Relaxed structures: HfZrN

In HfZrN, every Zr atom was replaced by Nb or Ta. Each began in the structure of HfZrN, and the atoms and the lattice relaxed within its symmetry.

HfZrN (Pmn21), relaxed in SOGGA (VASP):
{"group": "Pmn2_1", "cell": {"a": 3.237, "b": 5.388, "c": 5.256}, "sites": [["Hf", "2a", 0, 0.4412, 0.7162], ["N", "2a", 0, 0.7437, 0.0016], ["Zr", "2a", 0, 0.0589, 0.2822]]}

HfZrN (Pmn21), relaxed in r2SCAN+SOC (our DFT code):
{"group": "Pmn2_1", "cell": {"a": 3.266, "b": 5.467, "c": 5.279}, "sites": [["Hf", "2a", 0, 0.4367, 0.7199], ["N", "2a", 0, 0.7432, 0.002], ["Zr", "2a", 0, 0.0631, 0.2781]]}

HfZrN (Pmn21), relaxed in HSE12s+SOC (our DFT code):
{"group": "Pmn2_1", "cell": {"a": 3.249, "b": 5.485, "c": 5.247}, "sites": [["Hf", "2a", 0, 0.4311, 0.7238], ["N", "2a", 0, 0.7452, 0.0015], ["Zr", "2a", 0, 0.0684, 0.2747]]}

HfZrN (Pmn21), relaxed in HSE06 (our DFT code):
{"group": "Pmn2_1", "cell": {"a": 3.253, "b": 5.491, "c": 5.252}, "sites": [["Hf", "2a", 0, 0.4309, 0.7242], ["N", "2a", 0, 0.7453, 0.0015], ["Zr", "2a", 0, 0.0686, 0.2743]]}

HfZrN (Pmn21), relaxed in rev-vdW-DF2 (CP2K):
{"group": "Pmn2_1", "cell": {"a": 3.264, "b": 5.479, "c": 5.282}, "sites": [["Hf", "2a", 0, 0.4358, 0.7217], ["N", "2a", 0, 0.7408, 0.0024], ["Zr", "2a", 0, 0.0638, 0.2759]]}

HfNbN (Pmn21), relaxed in PBEsol (our DFT code):
{"group": "Pmn2_1", "cell": {"a": 3.074, "b": 5.502, "c": 4.966}, "sites": [["Hf", "2a", 0, 0.4079, 0.7554], ["N", "2a", 0, 0.7566, 0.9993], ["Nb", "2a", 0, 0.088, 0.2453]]}

HfNbN (Pmn21), relaxed in SOGGA (VASP):
{"group": "Pmn2_1", "cell": {"a": 3.065, "b": 5.482, "c": 4.955}, "sites": [["Hf", "2a", 0, 0.4081, 0.7549], ["N", "2a", 0, 0.7562, 0.9993], ["Nb", "2a", 0, 0.0878, 0.2457]]}

HfNbN (Pmn21), relaxed in r2SCAN+SOC (our DFT code):
{"group": "Pmn2_1", "cell": {"a": 3.088, "b": 5.554, "c": 4.995}, "sites": [["Hf", "2a", 0, 0.4069, 0.7552], ["N", "2a", 0, 0.7556, 0.0009], ["Nb", "2a", 0, 0.0892, 0.2439]]}

HfNbN (Pmn21), relaxed in HSE06 (our DFT code):
{"group": "Pmn2_1", "cell": {"a": 3.076, "b": 5.547, "c": 4.988}, "sites": [["Hf", "2a", 0, 0.4062, 0.7552], ["N", "2a", 0, 0.7574, 0.0003], ["Nb", "2a", 0, 0.0892, 0.2445]]}

HfTaN (Pmn21), relaxed in r2SCAN (our DFT code):
{"group": "Pmn2_1", "cell": {"a": 3.072, "b": 5.569, "c": 4.963}, "sites": [["Hf", "2a", 0, 0.4057, 0.7583], ["N", "2a", 0, 0.758, 0.9994], ["Ta", "2a", 0, 0.089, 0.2424]]}

HfTaN (Pmn21), relaxed in PBEsol (our DFT code):
{"group": "Pmn2_1", "cell": {"a": 3.059, "b": 5.525, "c": 4.942}, "sites": [["Hf", "2a", 0, 0.4067, 0.758], ["N", "2a", 0, 0.7581, 0.9984], ["Ta", "2a", 0, 0.0881, 0.2436]]}

HfTaN (Pmn21), relaxed in SOGGA (VASP):
{"group": "Pmn2_1", "cell": {"a": 3.051, "b": 5.508, "c": 4.934}, "sites": [["Hf", "2a", 0, 0.4069, 0.7575], ["N", "2a", 0, 0.7569, 0.9987], ["Ta", "2a", 0, 0.0881, 0.2438]]}

HfTaN (Pmn21), relaxed in r2SCAN+SOC (our DFT code):
{"group": "Pmn2_1", "cell": {"a": 3.071, "b": 5.564, "c": 4.961}, "sites": [["Hf", "2a", 0, 0.4058, 0.758], ["N", "2a", 0, 0.7577, 0.9995], ["Ta", "2a", 0, 0.0888, 0.2426]]}

HfTaN (Pmn21), relaxed in HSE12s+SOC (our DFT code):
{"group": "Pmn2_1", "cell": {"a": 3.063, "b": 5.553, "c": 4.96}, "sites": [["Hf", "2a", 0, 0.4055, 0.7569], ["N", "2a", 0, 0.7583, 0.9994], ["Ta", "2a", 0, 0.0885, 0.2437]]}

HfTaN (Pmn21), relaxed in HSE06 (our DFT code):
{"group": "Pmn2_1", "cell": {"a": 3.066, "b": 5.566, "c": 4.965}, "sites": [["Hf", "2a", 0, 0.4053, 0.7577], ["N", "2a", 0, 0.7586, 0.9993], ["Ta", "2a", 0, 0.0889, 0.2429]]}

HfTaN (Pmn21), relaxed in rev-vdW-DF2 (CP2K):
{"group": "Pmn2_1", "cell": {"a": 3.071, "b": 5.555, "c": 4.966}, "sites": [["Hf", "2a", 0, 0.4068, 0.758], ["N", "2a", 0, 0.7575, 0.999], ["Ta", "2a", 0, 0.0882, 0.243]]}

HfTaN (Pmn21), held on the lattice of HfZrN, relaxed in r2SCAN (our DFT code):
{"group": "Pmn2_1", "cell": {"a": 3.275, "b": 5.38, "c": 5.363}, "sites": [["Hf", "2a", 0, 0.4223, 0.7366], ["N", "2a", 0, 0.7602, 0.0001], ["Ta", "2a", 0, 0.0756, 0.2633]]}

HfTaN (Pmn21), held on the lattice of HfZrN, relaxed in PBEsol (our DFT code):
{"group": "Pmn2_1", "cell": {"a": 3.25, "b": 5.339, "c": 5.328}, "sites": [["Hf", "2a", 0, 0.4222, 0.7359], ["N", "2a", 0, 0.7605, 0.9992], ["Ta", "2a", 0, 0.0755, 0.265]]}

HfTaN (Pmn21), held on the lattice of HfZrN, relaxed in SOGGA (VASP):
{"group": "Pmn2_1", "cell": {"a": 3.242, "b": 5.331, "c": 5.311}, "sites": [["Hf", "2a", 0, 0.4217, 0.7359], ["N", "2a", 0, 0.7589, 0.9993], ["Ta", "2a", 0, 0.0758, 0.2648]]}

HfTaN (Pmn21), held on the lattice of HfZrN, relaxed in r2SCAN+SOC (our DFT code):
{"group": "Pmn2_1", "cell": {"a": 3.273, "b": 5.381, "c": 5.357}, "sites": [["Hf", "2a", 0, 0.4215, 0.7371], ["N", "2a", 0, 0.7597, 0.0002], ["Ta", "2a", 0, 0.0759, 0.2627]]}

HfTaN (Pmn21), held on the lattice of HfZrN, relaxed in HSE06 (our DFT code):
{"group": "Pmn2_1", "cell": {"a": 3.252, "b": 5.494, "c": 5.249}, "sites": [["Hf", "2a", 0, 0.4114, 0.7465], ["N", "2a", 0, 0.7596, 0.9999], ["Ta", "2a", 0, 0.084, 0.2536]]}
